Monoclinic VCr2GaO6 from first principles

The starting structure is that of CrVO3 (C2), with the V on one of its sites replaced by Ga.

Method
VASP relaxed the atoms and the lattice in PBE+U, with PBE PAW potentials (O, V_pv, Cr_pv, Ga_d), a 520 eV cutoff, Gaussian smearing of 0.05 eV, U = 3.25 eV on V d, U = 3.7 eV on Cr d and 5×5×3 k-points along the computed cell's own vectors. r2SCAN was run once at that geometry, with no U, from the same starting spins. Its potential for Cr has the 3p shell in the core. The spins are collinear and spin–orbit coupling is left out, so no moment has an orbital part. An atom's moment is the part within a sphere round it, so the atoms' moments needn't add up to the cell's. In a test, such moments on V to Ni lay typically 0.2 to 0.4 μB from measured ordered moments. In a test, a search of spin orders like the one below ended with antiparallel spins for three in four known antiferromagnets, and with parallel ones for seven in eight ferromagnets.

Computing times, on virtual CPUs of a shared Intel Xeon server
Method | k-points | Work | Runs | Total CPU time
PBE+U (VASP) | 5×5×3 | 1 cell of 20 atoms, relaxed | 8 | 9.2 h
r2SCAN (VASP) | 5×5×3 | 1 cell of 20 atoms, fixed geometry | 1 | 76 min
A total includes any relaxation, mostly from another method's geometry, and further runs for band edges, spin states, other properties or references, whose cells and meshes can differ.

The PBE+U formation energy is against the pure elements, each relaxed by the same method but with no U on V or Cr. It includes the fitted corrections of Wang et al. (2021) that the Materials Project uses: −0.687 eV for each O, −1.700 eV for each V and −1.999 eV for each Cr. In a test on known compounds, such values lay typically 0.05 eV per atom from measured enthalpies, and over 0.18 in one case of ten. It doesn't show whether the crystal is stable against other compounds.

Results
Net spin moment of the 20-atom cell: PBE+U gives 0.00 μB, r2SCAN gives 0.00 μB
Formation energy: PBE+U gives −2.359 eV/atom
Volume: PBE+U gives 10.35 Å³ per atom

In PBE+U the state given has antiparallel spins that cancel, and a gap at the computed k-points. Its spins started with sizes of 3 μB on V and 4 μB on Cr. The crystal was first relaxed from a start with parallel spins, and two other patterns of signs were then tried at that geometry. The lower lay 6 meV per atom of Cr or V below the first state, so it was relaxed in its turn and is the one given. The first had parallel spins, with a net moment of 16.00 μB for this cell. So small a difference leaves the true order open. The relaxation kept the symmetry of the atoms and their starting spins. Any distortions of under 0.02 Å were then averaged out.

Structure
The crystal is monoclinic (C2). Its 20-atom cell in extended XYZ format, in Å:
20
Lattice="4.8437 -2.5442 -0.0123 4.8437 2.5442 -0.0123 -2.6857 0 8.4059" pbc="T T T"
O 3.895 0.141 2.912
O 2.584 -2.409 7.111
O 4.844 0.353 -0.012
O 0.403 0.895 6.265
O 5.654 1.132 5.003
O 2.153 1.144 0.844
O 4.417 -2.409 1.27
O 3.106 0.141 5.469
O 3.501 -2.183 4.191
O 6.599 0.895 2.116
O 1.348 1.132 3.378
O 4.849 1.144 7.537
V 5.656 -0.644 7.938
V 1.346 -0.644 0.444
Cr 5.314 -0.643 1.684
Cr 1.688 -0.643 6.697
Cr 2.188 -0.633 3.792
Cr 4.813 -0.633 4.589
Ga 3.854 1.907 5.85
Ga 3.148 1.907 2.531

Spin moments in μB, in the same order of atoms:
PBE+U: −0.01 0.01 0.00 0.03 0.02 −0.02 −0.01 0.01 0.00 −0.03 −0.02 0.02 1.85 −1.85 2.95 −2.95 2.91 −2.91 0.00 0.00
r2SCAN: −0.01 0.01 0.00 0.01 0.02 −0.01 −0.01 0.01 0.00 −0.01 −0.02 0.01 1.76 −1.76 2.89 −2.89 2.84 −2.84 0.00 0.00